Relaxed structures from a DFT study of interstitial P in SiO2 (P3221)

They can include metastable forms and reference structures, such as a clean host or a free molecule. Learned potentials proposed many of the starting structures, and made any amorphous part.

A periodic cell (O108PSi54, charge -3), relaxed in r2SCAN:
163
Lattice="7.3794 -4.2605 -10.8317 0 8.521 -10.8317 7.3794 4.2605 10.8317" pbc="T T T"
O 8.63 5.227 -17.492
O 5.76 3.709 -16.881
Si 6.235 2.314 -16.247
O 7.686 2.564 -15.594
O 7.711 6.003 -15.13
Si 11.12 6.372 -14.558
Si 6.264 6.242 -14.46
Si 8.7 2.094 -14.436
O 8.189 0.707 -13.802
O 5.739 4.853 -13.819
O 10.66 4.989 -13.822
O 8.784 3.226 -13.291
O 6.355 7.325 -13.263
Si 4.739 4.314 -12.663
Si 9.779 4.338 -12.652
Si 7.272 0.085 -12.62
O 6.263 1.231 -12.067
O 3.84 5.517 -12.096
O 8.851 5.432 -11.927
O 12.088 7.008 -11.719
O 10.706 3.603 -11.553
O 8.237 -0.298 -11.382
O 5.612 3.685 -11.449
O 8.179 7.908 -11.419
O 2.906 7.886 -11.295
Si 6.204 2.303 -10.856
Si 3.647 6.54 -10.844
Si 8.687 6.527 -10.756
O 7.663 2.571 -10.221
O 5.121 6.819 -10.199
O 10.027 6.775 -9.939
O 5.26 1.741 -9.667
O 10.109 1.768 -9.73
O 2.844 5.776 -9.664
O 7.558 5.98 -9.731
O 12.668 6 -9.593
O 8.016 -2.164 -9.546
Si 6.41 -2.453 -9.309
Si 3.774 1.954 -9.074
Si 8.655 2.01 -9.066
Si 1.357 6.028 -9.054
Si 6.133 6.285 -9.057
Si 11.224 6.251 -8.987
O 13.197 9.054 -8.463
O 8.08 0.66 -8.419
O 10.711 4.836 -8.362
O 8.187 9.162 -8.396
O 3.232 9.306 -8.44
O 5.657 4.92 -8.33
O 1.426 7.39 -8.158
O 6.295 -1.306 -8.026
O 3.78 3.12 -7.963
O 1.097 4.807 -8.014
O 8.78 3.117 -7.893
O 6.264 7.433 -7.921
O 11.284 7.352 -7.786
Si 2.291 8.499 -7.399
Si 7.156 -0.153 -7.35
Si 12.246 8.542 -7.28
Si 7.211 8.556 -7.258
Si 4.73 4.186 -7.226
Si 9.708 4.267 -7.249
O 8.759 5.44 -6.674
O 11.314 9.713 -6.667
O 6.188 0.917 -6.592
O 11.396 1.264 -6.568
O 13.708 5.436 -6.554
O 6.285 9.709 -6.617
O 3.811 5.28 -6.492
O 3.259 7.828 -6.274
O 8.163 -0.737 -6.209
O 5.622 3.425 -6.114
O 8.12 7.904 -6.09
O 3.238 -0.631 -6.048
O 10.576 3.691 -6.016
O 0.626 3.557 -5.844
Si 8.665 -2.119 -5.552
Si 3.764 6.526 -5.476
Si 8.667 6.519 -5.476
Si 3.811 -2.018 -5.45
Si 6.092 2.033 -5.426
Si 11.185 2.339 -5.378
Si 1.247 2.174 -5.31
O 10.176 -1.98 -5.043
O 5.253 -1.752 -4.772
O 7.554 2.316 -4.788
O 5.229 6.779 -4.839
O 10.107 6.754 -4.793
O 12.591 2.708 -4.682
O 2.682 2.431 -4.645
O 10.097 1.74 -4.353
O 7.659 5.938 -4.356
O 5.076 1.533 -4.269
O 2.775 6.145 -4.26
O 12.587 6.081 -4.267
O 10.201 10.167 -4.327
O 5.249 10.346 -4.279
Si 8.657 1.925 -3.674
Si 6.218 6.207 -3.683
Si 8.747 10.42 -3.653
Si 13.553 2.004 -3.556
Si 11.123 6.29 -3.625
Si 3.651 1.789 -3.493
O 12.833 0.674 -3.118
O 5.645 4.822 -3.079
O 8.185 8.991 -3.133
O 8.19 0.568 -2.951
O 10.624 4.906 -2.968
O 10.992 -0.822 -2.883
O 3.009 0.469 -2.865
O 8.748 3.099 -2.567
O 6.343 7.259 -2.481
O 11.181 7.428 -2.478
O 8.764 11.458 -2.463
O 3.929 2.98 -2.416
O 13.808 3.117 -2.392
Si 9.695 4.187 -1.851
Si 7.28 8.456 -1.894
Si 12.159 -0.14 -1.792
Si 7.265 -0.035 -1.781
Si 4.806 4.187 -1.846
Si 1.841 0.024 -1.589
O 6.339 9.537 -1.256
O 6.316 1.112 -1.15
O 1.775 1.659 -1.202
O 3.883 5.338 -1.18
O 8.711 5.264 -1.167
O 11.189 1.025 -1.101
O 8.306 7.811 -0.816
O 5.826 3.65 -0.705
O 10.638 3.555 -0.715
P 14.291 0.048 -0.564
Si 8.727 6.462 -0.087
Si 6.175 10.772 -0.122
Si 11.219 2.198 -0.028
Si 6.302 2.269 -0.02
Si 1.536 2.61 0.048
Si 3.786 6.483 -0.038
O 10.209 6.634 0.523
O 7.784 2.485 0.583
O 12.678 2.537 0.553
O 5.225 6.716 0.649
O 2.99 2.905 0.713
O 7.653 10.275 0.657
O 7.732 6.091 1.13
O 5.324 1.842 1.196
O 10.238 1.812 1.221
Si 8.754 2.009 1.792
Si 3.869 2.155 1.838
Si 6.284 6.316 1.794
O 5.841 4.921 2.465
O 10.622 4.866 2.453
O 6.356 7.457 2.929
O 8.742 3.135 2.958
O 3.992 3.176 3.079
Si 9.688 4.259 3.625
Si 4.926 4.343 3.664
Si 7.283 8.514 3.727
O 8.764 5.409 4.274
O 5.87 3.726 4.808
Si 6.285 2.288 5.416
O 7.779 2.425 5.984
O 7.603 5.863 6.622

A periodic cell (O108PSi54, charge +1), relaxed in r2SCAN:
163
Lattice="7.3794 -4.2605 -10.8317 0 8.521 -10.8317 7.3794 4.2605 10.8317" pbc="T T T"
O 5.819 5.017 -19.11
O 8.701 5.416 -17.486
O 5.661 3.699 -16.849
Si 6.23 2.32 -16.239
O 7.671 2.566 -15.559
O 7.621 5.969 -15.139
Si 6.188 6.248 -14.458
Si 11.085 6.213 -14.482
Si 8.678 1.983 -14.435
O 8.116 0.593 -13.837
O 10.61 4.826 -13.823
O 5.624 4.869 -13.847
O 6.318 7.346 -13.277
O 11.086 7.335 -13.296
O 8.792 3.051 -13.23
Si 7.203 -0.179 -12.767
Si 4.779 4.14 -12.683
Si 9.696 4.238 -12.622
O 8.763 5.401 -12.003
O 6.295 0.838 -11.925
O 3.898 5.225 -11.875
O 8.217 -1.01 -11.797
O 5.796 3.421 -11.664
O 8.195 7.908 -11.484
O 10.644 3.687 -11.436
O 3.204 7.644 -11.274
Si 6.28 2.09 -10.904
Si 8.776 6.544 -10.857
Si 3.936 6.314 -10.695
O 7.77 2.33 -10.352
O 10.278 6.826 -10.329
O 5.436 6.652 -10.23
O 5.3 1.746 -9.668
O 12.745 6.193 -9.709
O 10.211 1.785 -9.626
O 7.877 6.057 -9.597
O 7.79 -2.171 -9.431
O 3.148 5.799 -9.381
Si 3.837 2.031 -9.052
Si 8.712 2.052 -9.073
Si 11.245 6.38 -9.117
Si 6.397 6.25 -8.978
Si 6.239 -2.095 -8.932
Si 1.692 5.971 -8.72
O 10.692 5.014 -8.473
O 8.204 9.202 -8.388
O 8.171 0.77 -8.26
O 5.879 4.891 -8.275
O 3.359 9.225 -8.299
O 8.675 3.349 -8.119
O 1.517 7.409 -8.001
O 11.282 7.513 -7.97
O 3.918 3.175 -7.92
O 6.354 7.431 -7.878
O 6.188 -0.944 -7.816
O 1.308 4.775 -7.733
Si 9.615 4.443 -7.409
Si 4.804 4.315 -7.207
Si 2.345 8.569 -7.228
Si 7.249 8.604 -7.231
Si 12.177 8.614 -7.213
Si 7.192 0.126 -7.147
O 8.693 5.599 -6.763
O 11.14 1.232 -6.712
O 3.861 5.502 -6.646
O 13.763 5.517 -6.618
O 6.28 9.742 -6.626
O 11.21 9.756 -6.62
O 6.244 1.227 -6.466
O 10.427 3.756 -6.213
O 8.109 -0.602 -6.036
O 3.208 -0.531 -6.045
O 3.189 7.946 -6.002
O 8.16 8.034 -6.021
O 5.534 3.678 -5.912
Si 11.007 2.399 -5.601
Si 8.621 -2.015 -5.456
Si 8.664 6.596 -5.487
Si 3.742 -1.928 -5.442
Si 3.745 6.547 -5.417
Si 6.046 2.291 -5.273
O 12.492 2.807 -5.07
O 10.143 6.737 -4.865
O 10.091 -1.82 -4.822
O 5.177 -1.697 -4.75
O 5.197 6.785 -4.77
O 7.461 2.569 -4.571
O 9.995 1.884 -4.454
O 2.472 2.317 -4.494
O 2.736 5.978 -4.288
O 7.672 6.034 -4.337
O 12.6 6.006 -4.284
O 5.182 10.316 -4.276
O 10.092 10.32 -4.318
O 4.996 1.694 -4.186
Si 13.329 2.058 -3.914
Si 6.226 6.246 -3.652
Si 11.117 6.218 -3.687
Si 8.629 10.493 -3.685
Si 8.626 2.002 -3.624
O 12.312 0.866 -3.53
Si 3.612 1.992 -3.416
O 10.595 4.821 -3.072
O 8.108 9.082 -3.124
O 8.219 0.556 -3.021
O 5.718 4.86 -3.003
O 13.599 3.015 -2.642
O 3.108 0.728 -2.522
O 6.29 7.335 -2.456
O 11.154 7.325 -2.507
O 8.809 3.017 -2.384
O 3.776 3.219 -2.399
O 8.768 11.488 -2.397
Si 11.943 0.129 -2.17
Si 7.285 8.457 -1.885
Si 7.272 -0.025 -1.839
Si 9.745 4.204 -1.843
Si 4.8 4.305 -1.796
O 13.454 -0.303 -1.667
Si 2.282 -0.256 -1.586
O 6.356 1.157 -1.228
O 8.823 5.326 -1.165
O 11.279 1.056 -1.052
O 3.921 5.472 -1.126
O 6.432 9.625 -1.142
O 8.301 7.84 -0.805
O 1.071 0.601 -0.694
O 5.743 3.645 -0.664
O 10.754 3.622 -0.724
P 14.106 -0.056 -0.243
Si 6.306 2.266 -0.054
Si 8.784 6.499 -0.064
Si 11.216 2.278 0.018
Si 3.826 6.582 0.041
Si 1.302 2.155 0.082
Si 6.668 10.51 0.181
O 2.847 2.25 0.459
O 7.762 2.52 0.584
O 10.237 6.769 0.583
O 12.665 2.572 0.663
O 5.284 6.869 0.667
O 8.023 10.111 0.897
O 5.32 1.74 1.122
O 7.76 6.076 1.109
O 10.211 1.83 1.193
Si 3.857 2.001 1.731
Si 8.729 2.055 1.792
Si 6.333 6.373 1.792
O 10.652 4.933 2.437
O 5.805 5.026 2.495
O 3.844 3.283 2.708
O 8.759 3.189 2.942
O 6.482 7.557 2.874
Si 4.741 4.365 3.513
Si 9.691 4.335 3.584
Si 7.331 8.533 3.823
O 8.749 5.497 4.195
O 5.568 3.667 4.714
O 7.871 7.801 5.146
Si 6.16 2.324 5.379
Si 8.491 6.367 5.524
O 7.608 2.593 6.06
O 7.359 5.672 6.455

A periodic cell (O108PSi54, charge -2, atomic moments summing to 0.5 μB), relaxed in r2SCAN:
163
Lattice="7.3794 -4.2605 -10.8317 0 8.521 -10.8317 7.3794 4.2605 10.8317" pbc="T T T"
O 8.57 5.162 -17.516
O 5.694 3.68 -16.87
Si 6.237 2.301 -16.263
O 10.139 6.49 -15.954
O 7.707 2.582 -15.662
O 7.697 6.003 -15.138
Si 11.059 6.318 -14.64
Si 8.704 2.117 -14.482
Si 6.239 6.245 -14.485
O 8.189 0.724 -13.873
O 5.71 4.855 -13.854
O 10.62 5.005 -13.808
O 8.734 3.232 -13.318
O 6.306 7.323 -13.281
Si 7.305 0.127 -12.662
Si 4.745 4.304 -12.676
Si 9.72 4.33 -12.655
O 6.297 1.254 -12.083
O 3.84 5.498 -12.094
O 8.785 5.425 -11.942
O 12.281 7.326 -11.683
O 10.662 3.619 -11.558
O 8.314 -0.241 -11.458
O 5.642 3.704 -11.467
O 8.09 7.879 -11.396
O 3.06 7.891 -11.287
Si 6.205 2.316 -10.863
Si 3.705 6.499 -10.821
Si 8.644 6.507 -10.754
P 14.685 8.428 -10.839
O 7.645 2.591 -10.188
O 5.173 6.762 -10.179
O 10.04 6.774 -10.035
O 5.212 1.74 -9.722
O 10.1 1.794 -9.719
O 2.849 5.752 -9.67
O 7.602 5.945 -9.657
O 7.99 -2.009 -9.573
O 12.584 6.001 -9.636
Si 6.409 -2.471 -9.306
Si 3.738 1.97 -9.106
Si 8.649 2.025 -9.045
Si 1.38 5.93 -8.997
Si 6.163 6.253 -9.009
Si 11.165 6.264 -8.99
O 3.179 9.303 -8.462
O 8.081 0.661 -8.43
O 8.177 9.146 -8.393
O 13.129 9.122 -8.375
O 5.655 4.893 -8.311
O 10.657 4.86 -8.345
O 1.429 7.327 -8.157
O 6.21 -1.239 -8.114
O 3.788 3.08 -7.941
O 1.182 4.741 -7.906
O 6.277 7.41 -7.882
O 8.781 3.104 -7.845
O 11.219 7.378 -7.811
Si 7.119 -0.143 -7.395
Si 2.271 8.466 -7.413
Si 4.715 4.174 -7.214
Si 9.703 4.26 -7.204
Si 7.225 8.542 -7.234
Si 12.168 8.551 -7.238
O 6.206 0.95 -6.612
O 11.35 1.265 -6.597
O 8.745 5.414 -6.61
O 13.714 5.425 -6.575
O 6.299 9.696 -6.592
O 11.201 9.668 -6.581
O 3.777 5.268 -6.502
O 8.106 -0.794 -6.272
O 3.277 7.831 -6.3
O 3.261 -0.6 -6.112
O 5.617 3.452 -6.091
O 8.154 7.908 -6.073
O 10.604 3.681 -5.984
Si 8.608 -2.161 -5.603
Si 3.778 6.527 -5.499
Si 3.781 -1.971 -5.439
Si 6.09 2.05 -5.437
Si 11.132 2.285 -5.365
Si 8.694 6.528 -5.442
Si 1.189 2.11 -5.269
O 5.262 6.753 -4.899
O 5.254 -1.745 -4.816
O 10.156 6.748 -4.8
O 7.52 2.343 -4.745
O 2.613 2.374 -4.579
O 12.5 2.511 -4.548
O 10.023 1.668 -4.378
O 5.062 1.541 -4.3
O 7.695 6.004 -4.286
O 12.63 6.044 -4.252
O 2.803 6.197 -4.255
O 5.213 10.362 -4.283
O 10.176 10.353 -4.248
Si 6.222 6.267 -3.682
Si 8.617 1.921 -3.644
Si 11.159 6.268 -3.626
Si 8.705 10.573 -3.612
Si 3.681 1.818 -3.481
Si 13.56 1.942 -3.45
O 8.191 9.146 -3.06
O 10.862 -0.849 -2.966
O 5.686 4.895 -3.027
O 10.65 4.882 -2.978
O 8.152 0.569 -2.912
O 3.178 0.484 -2.762
O 12.989 0.641 -2.716
O 6.276 7.407 -2.556
O 8.777 3.09 -2.542
O 11.199 7.399 -2.471
O 8.672 11.678 -2.458
O 3.945 3.042 -2.447
O 13.849 3.134 -2.394
Si 11.808 -0.103 -1.874
Si 7.234 8.542 -1.895
Si 7.199 -0.045 -1.768
Si 4.82 4.23 -1.832
Si 9.71 4.204 -1.847
Si 2.029 0.056 -1.55
O 1.659 1.655 -1.273
O 6.299 9.645 -1.255
O 10.934 1.074 -1.172
O 8.732 5.298 -1.192
O 3.877 5.36 -1.162
O 6.256 1.109 -1.145
O 8.217 7.819 -0.836
O 10.651 3.598 -0.685
O 5.811 3.651 -0.685
Si 8.698 6.491 -0.107
Si 11.156 2.201 -0.033
Si 6.282 2.263 -0.009
Si 1.528 2.646 -0.006
Si 3.768 6.511 -0.031
Si 6.218 10.774 -0.028
O 12.683 2.348 0.427
O 10.166 6.726 0.52
O 7.775 2.457 0.575
O 3.015 2.829 0.607
O 5.208 6.762 0.646
O 7.601 10.06 0.784
O 7.707 6.073 1.097
O 5.323 1.83 1.222
O 10.225 1.822 1.245
Si 8.728 2.002 1.804
Si 3.843 2.135 1.807
Si 6.271 6.324 1.776
O 5.804 4.929 2.446
O 10.543 4.875 2.378
O 6.377 7.453 2.92
O 8.701 3.129 2.966
O 3.92 3.197 3.019
Si 4.868 4.342 3.621
Si 9.663 4.267 3.591
Si 7.295 8.48 3.764
O 8.737 5.399 4.276
O 5.786 3.714 4.786
O 7.913 7.755 5.066
Si 6.258 2.301 5.405
O 7.726 2.515 6.012
O 7.541 5.742 6.638

A periodic cell (O108PSi54, atomic moments summing to 0.5 μB), relaxed in r2SCAN:
163
Lattice="7.3794 -4.2605 -10.8317 0 8.521 -10.8317 7.3794 4.2605 10.8317" pbc="T T T"
O 8.765 5.383 -17.433
O 5.702 3.693 -16.834
Si 6.202 2.281 -16.237
O 7.705 2.44 -15.675
O 7.686 5.955 -15.111
Si 8.707 1.988 -14.485
Si 11.183 6.259 -14.454
Si 6.264 6.281 -14.419
O 8.193 0.62 -13.805
O 10.66 4.88 -13.805
O 5.66 4.951 -13.737
O 8.755 3.139 -13.347
O 6.461 7.409 -13.286
O 11.296 7.379 -13.293
Si 9.703 4.255 -12.669
Si 7.237 0.039 -12.638
Si 4.751 4.27 -12.593
O 6.297 1.191 -12.023
O 8.79 5.406 -12
O 3.763 5.337 -11.885
O 10.618 3.618 -11.501
O 13.18 7.898 -11.482
O 8.148 -0.546 -11.43
O 5.715 3.662 -11.445
O 8.228 7.879 -11.377
Si 8.635 -1.986 -10.882
Si 6.249 2.273 -10.827
Si 8.79 6.487 -10.799
O 3.158 7.66 -10.715
Si 3.787 6.182 -10.511
O 7.712 2.503 -10.189
O 10.277 6.733 -10.228
O 5.319 6.392 -10.086
O 7.694 -2.502 -9.676
O 5.255 1.749 -9.667
O 10.173 1.735 -9.689
O 7.854 5.939 -9.597
O 12.727 6.071 -9.615
O 2.79 5.578 -9.405
Si 6.247 -2.26 -9.012
Si 3.8 1.999 -9.02
Si 8.724 1.999 -9.03
Si 1.323 6.153 -8.991
Si 11.245 6.276 -9.015
Si 6.396 6.09 -8.932
O 8.195 0.627 -8.367
O 10.705 4.888 -8.397
O 13.108 9.142 -8.362
O 8.165 9.173 -8.404
O 3.307 9.175 -8.347
O 5.934 4.722 -8.227
O 8.823 3.129 -7.879
O 1.454 7.345 -7.908
O 6.386 7.304 -7.87
O 6.325 -1.144 -7.85
O 3.906 3.099 -7.843
O 11.237 7.401 -7.848
Si 7.261 -0.002 -7.209
Si 9.752 4.283 -7.242
Si 2.346 8.513 -7.239
Si 7.258 8.506 -7.245
Si 12.161 8.552 -7.192
Si 4.845 4.212 -7.148
O 6.319 1.142 -6.575
O 11.241 1.166 -6.615
O 3.93 5.422 -6.603
O 8.809 5.427 -6.604
O 13.494 5.448 -6.594
O 6.255 9.608 -6.634
O 11.237 9.712 -6.559
O 3.303 -0.562 -6.052
O 10.676 3.674 -6.066
O 3.259 7.9 -6.057
O 8.208 7.928 -6.068
O 8.179 -0.634 -6.04
O 5.705 3.622 -5.919
Si 1.292 2.389 -5.462
Si 8.699 -2.032 -5.422
Si 3.795 -1.946 -5.393
Si 6.223 2.206 -5.366
Si 11.199 2.283 -5.447
Si 3.808 6.525 -5.431
Si 8.725 6.538 -5.431
O 2.768 2.894 -4.989
O 10.153 -1.776 -4.771
O 12.659 2.505 -4.803
O 5.257 6.786 -4.777
O 10.178 6.777 -4.774
O 5.245 -1.709 -4.726
O 7.661 2.39 -4.678
O 5.115 1.701 -4.301
O 10.201 1.8 -4.278
O 2.794 6.007 -4.28
O 7.715 6.019 -4.279
O 5.248 10.263 -4.285
O 12.637 6.059 -4.188
O 10.152 10.352 -4.235
Si 3.648 2.175 -3.832
Si 8.655 10.546 -3.667
Si 8.764 1.967 -3.579
Si 13.647 2.036 -3.611
Si 6.26 6.258 -3.627
Si 11.156 6.275 -3.588
O 2.742 0.881 -3.521
O 13.139 0.645 -2.97
O 5.709 4.874 -3.006
O 10.624 4.892 -2.964
O 8.171 9.171 -2.98
O 8.397 0.545 -2.918
O 8.601 11.727 -2.558
O 3.805 3.118 -2.529
O 6.343 7.363 -2.453
O 8.791 3.107 -2.435
O 13.674 3.158 -2.445
O 11.207 7.389 -2.423
Si 2.083 0.258 -2.175
Si 4.752 4.25 -1.863
Si 7.402 0 -1.77
Si 12.225 0.001 -1.8
Si 9.709 4.262 -1.791
Si 7.259 8.524 -1.812
O 1.14 1.257 -1.309
O 6.573 1.245 -1.18
O 3.803 5.384 -1.22
O 6.301 9.643 -1.157
P 3.93 -0.051 -1.099
O 11.271 1.122 -1.134
O 8.769 5.391 -1.123
O 5.676 3.639 -0.69
O 8.215 7.914 -0.661
O 10.667 3.641 -0.649
Si 6.289 2.315 -0.008
Si 11.171 2.26 0.01
Si 3.769 6.493 -0.046
Si 8.714 6.541 0.019
Si 6.324 10.776 -0.001
O 2.755 2.389 0.541
O 5.247 6.717 0.555
O 7.824 10.939 0.582
O 12.618 2.511 0.67
O 7.687 2.645 0.724
O 10.177 6.776 0.652
O 5.247 1.772 1.112
O 10.143 1.786 1.162
O 7.706 6.101 1.207
Si 3.773 2.001 1.744
Si 8.701 2.054 1.835
Si 6.206 6.264 1.774
O 5.73 4.858 2.4
O 10.633 4.882 2.438
O 7.966 9.136 2.46
O 3.79 3.183 2.848
O 6.119 7.377 2.948
O 8.789 3.128 3.039
Si 4.759 4.265 3.548
Si 9.718 4.303 3.637
Si 7.02 8.539 3.603
O 8.806 5.481 4.262
O 5.666 3.594 4.704
O 7.958 7.948 4.764
Si 6.212 2.222 5.345
O 7.691 2.45 5.941
O 7.739 6.113 6.586

A periodic cell (O48PSi24, charge -3), relaxed in r2SCAN:
73
Lattice="-4.9196 -8.521 0 -9.8392 0 0 0 0 -10.8317" pbc="T T T"
Si -8.518 -6.197 -10.768
Si -10.894 -2.029 -10.823
O -7.029 -5.911 -10.202
O -4.529 -1.746 -10.164
O -11.918 -6.087 -10.063
O -9.448 -1.811 -10.149
O -4.461 -6.739 -9.666
O -6.963 -2.586 -9.697
O -2.053 -2.527 -9.626
O -9.417 -6.724 -9.51
Si -5.915 -6.406 -9.129
Si -8.407 -2.301 -9.041
Si -3.504 -2.193 -9.01
Si -10.902 -6.493 -8.923
O -6.445 -7.796 -8.461
O -8.908 -3.631 -8.265
O -11.346 -7.864 -8.185
O -4.033 -3.49 -8.229
O -8.367 -1.109 -7.961
O -5.939 -5.27 -7.948
O -3.409 -0.997 -7.926
O -10.877 -5.306 -7.818
Si -7.388 -8.366 -7.303
Si -12.486 -8.458 -7.216
Si -5.064 -4.159 -7.194
Si -9.926 -4.205 -7.139
O -13.523 -7.323 -6.736
O -8.265 -7.179 -6.696
O -10.842 -3 -6.573
O -6.017 -3.026 -6.541
O -1.564 -0.488 -6.123
O -4.197 -4.843 -6.025
O -9.106 -4.854 -5.919
O -6.863 -0.605 -5.943
Si -3.704 -6.283 -5.476
Si -8.683 -6.335 -5.365
Si -1.147 -1.875 -5.416
Si -6.184 -1.928 -5.343
O -12.064 -6.168 -4.918
O -4.725 -1.477 -4.818
O -9.875 -7.147 -4.705
O -9.581 -1.658 -4.673
O -7.332 -6.078 -4.506
O -4.8 -6.834 -4.428
O -2.293 -2.321 -4.383
O -7.173 -2.553 -4.235
Si -3.739 -2.092 -3.685
Si -11.11 -6.631 -3.592
Si -6.12 -6.53 -3.54
Si -8.625 -2.335 -3.53
O -4.468 -3.429 -3.262
O -11.625 -8.104 -3.012
O -9.274 -3.683 -3.025
O -6.551 -7.929 -2.851
O -9.911 -5.961 -2.669
O -5.811 -5.446 -2.415
O -3.532 -1.111 -2.409
O -8.479 -1.314 -2.296
P -12.348 -5.251 -2.107
Si -10.204 -4.491 -1.865
Si -4.735 -4.312 -1.845
Si -7.555 -0.11 -1.739
Si -2.585 -0.007 -1.696
O -5.787 -3.103 -1.244
O -10.785 -3.033 -1.188
O -13.469 -7.636 -0.962
O -8.414 -7.429 -0.977
O -6.518 -0.674 -0.618
O -9.199 -4.877 -0.54
O -1.654 -0.634 -0.54
O -4.412 -4.815 -0.261
Si -13.297 -6.186 -0.132
Si -5.95 -2.074 -0.052

A periodic cell (O108PSi54, charge -3), relaxed in r2SCAN:
163
Lattice="7.3794 -4.2605 -10.8317 0 8.521 -10.8317 7.3794 4.2605 10.8317" pbc="T T T"
O 8.713 5.42 -17.366
O 7.418 2.364 -15.491
O 7.559 6.042 -15.073
Si 8.525 1.962 -14.409
Si 6.087 6.238 -14.395
Si 11.108 6.249 -14.431
O 5.513 4.905 -13.801
O 10.576 4.857 -13.811
O 8.113 0.584 -13.682
O 4.851 2.648 -13.561
O 8.693 3.112 -13.283
O 11.21 7.322 -13.228
O 6.223 7.37 -13.238
Si 4.517 4.087 -12.695
Si 9.654 4.229 -12.638
Si 7.146 -0.036 -12.546
O 8.724 5.364 -11.965
O 4.012 5.575 -12
O 6.233 1.052 -11.825
O 10.619 3.613 -11.499
O 13.14 7.849 -11.461
O 8.168 7.879 -11.485
O 8.107 -0.687 -11.414
O 5.51 3.642 -11.384
O 3.239 7.992 -11.414
Si 6.13 2.298 -10.793
Si 8.681 6.501 -10.819
Si 3.849 6.597 -10.829
O 7.643 2.545 -10.229
O 10.159 6.71 -10.22
O 5.266 6.929 -10.109
O 10.105 1.756 -9.709
O 12.624 5.954 -9.738
O 7.722 -2.553 -9.584
O 2.858 6.093 -9.642
O 7.691 6.065 -9.62
O 5.255 1.779 -9.523
Si 8.645 2.03 -9.078
Si 11.192 6.23 -9.066
Si 6.253 -2.304 -8.958
Si 1.393 6.263 -9.008
Si 6.232 6.331 -8.973
Si 3.774 2.013 -8.922
O 8.136 0.654 -8.393
O 10.662 4.868 -8.377
O 8.186 9.155 -8.358
O 0.991 4.863 -8.332
O 5.692 4.95 -8.339
O 3.274 9.2 -8.286
O 13.145 9.125 -8.244
O 11.226 7.398 -7.952
O 6.289 -1.12 -7.859
O 8.726 3.154 -7.923
O 1.418 7.405 -7.851
O 6.297 7.434 -7.79
O 3.857 3.132 -7.744
Si 9.647 4.296 -7.252
Si 7.211 0.038 -7.223
Si 4.777 4.31 -7.165
Si 12.115 8.488 -7.163
Si 2.301 8.555 -7.169
Si 7.247 8.58 -7.174
O 13.749 5.491 -6.781
O 11.16 1.236 -6.665
O 8.678 5.462 -6.715
O 6.29 1.188 -6.571
O 11.181 9.675 -6.583
O 6.343 9.77 -6.568
O 3.844 5.45 -6.514
O 8.133 -0.594 -6.054
O 3.161 -0.611 -6.009
O 10.481 3.646 -6.033
O 0.712 3.668 -6.013
O 5.734 3.699 -6.008
O 12.919 7.806 -5.955
O 3.21 7.94 -5.981
O 8.168 7.947 -6.025
Si 8.675 6.513 -5.464
Si 3.687 -2.005 -5.398
Si 8.596 -1.982 -5.366
Si 1.244 2.285 -5.393
Si 6.211 2.289 -5.39
Si 11.078 2.283 -5.429
Si 13.392 6.334 -5.431
Si 3.694 6.542 -5.331
O 10.157 6.656 -4.919
O 12.538 2.464 -4.769
O 5.127 -1.707 -4.745
O 10.045 -1.744 -4.699
O 2.698 2.523 -4.732
O 7.653 2.488 -4.708
O 12.286 5.51 -4.646
O 5.105 6.782 -4.607
O 7.599 5.941 -4.401
O 10.101 1.682 -4.287
O 5.167 1.763 -4.274
O 2.583 6.007 -4.291
O 5.157 10.33 -4.307
O 10.003 10.273 -4.307
Si 8.546 10.589 -3.678
Si 8.669 1.917 -3.585
Si 3.722 1.993 -3.6
Si 13.536 1.993 -3.592
Si 6.247 6.244 -3.577
Si 11.058 6.153 -3.587
O 7.724 9.302 -3.282
O 8.123 0.505 -3.022
O 3.195 0.613 -2.963
O 13.04 0.59 -2.955
O 10.497 4.69 -3.021
O 5.71 4.827 -2.977
O 3.828 3.092 -2.424
O 13.605 3.085 -2.402
O 6.466 7.282 -2.398
O 8.758 11.596 -2.418
O 8.756 2.911 -2.33
P 9.755 7.546 -2.068
Si 12.169 -0.068 -1.759
Si 2.287 -0.026 -1.781
Si 7.205 -0.042 -1.807
Si 4.776 4.244 -1.804
Si 9.649 4.156 -1.763
Si 7.53 8.436 -1.823
O 1.305 1.103 -1.161
O 6.313 1.141 -1.166
O 3.822 5.382 -1.182
O 6.484 9.663 -1.239
O 11.22 1.049 -1.092
O 8.637 5.118 -0.988
O 10.703 3.576 -0.654
O 5.684 3.622 -0.622
O 7.749 7.853 -0.242
Si 8.773 6.551 -0.114
Si 1.283 2.198 0.025
Si 11.178 2.213 0.027
Si 6.24 2.251 0.005
Si 3.781 6.5 -0.009
Si 6.316 10.687 -0.044
O 2.769 2.425 0.606
O 7.697 2.465 0.644
O 5.226 6.688 0.634
O 12.645 2.396 0.676
O 7.716 11.004 0.706
O 10.12 6.746 0.817
O 5.238 1.753 1.178
O 10.166 1.765 1.208
O 7.796 5.881 1.17
Si 6.356 6.243 1.72
Si 3.773 2.014 1.801
Si 8.699 2.015 1.822
O 5.748 4.912 2.454
O 10.692 4.869 2.563
O 3.799 3.215 2.877
O 6.382 7.405 2.864
O 8.731 3.152 2.965
Si 7.288 8.541 3.544
Si 4.732 4.348 3.552
Si 9.655 4.288 3.64
O 8.717 5.441 4.267
O 5.564 3.71 4.776
Si 6.191 2.375 5.418
O 7.629 2.803 6.015
O 7.621 6.035 6.598
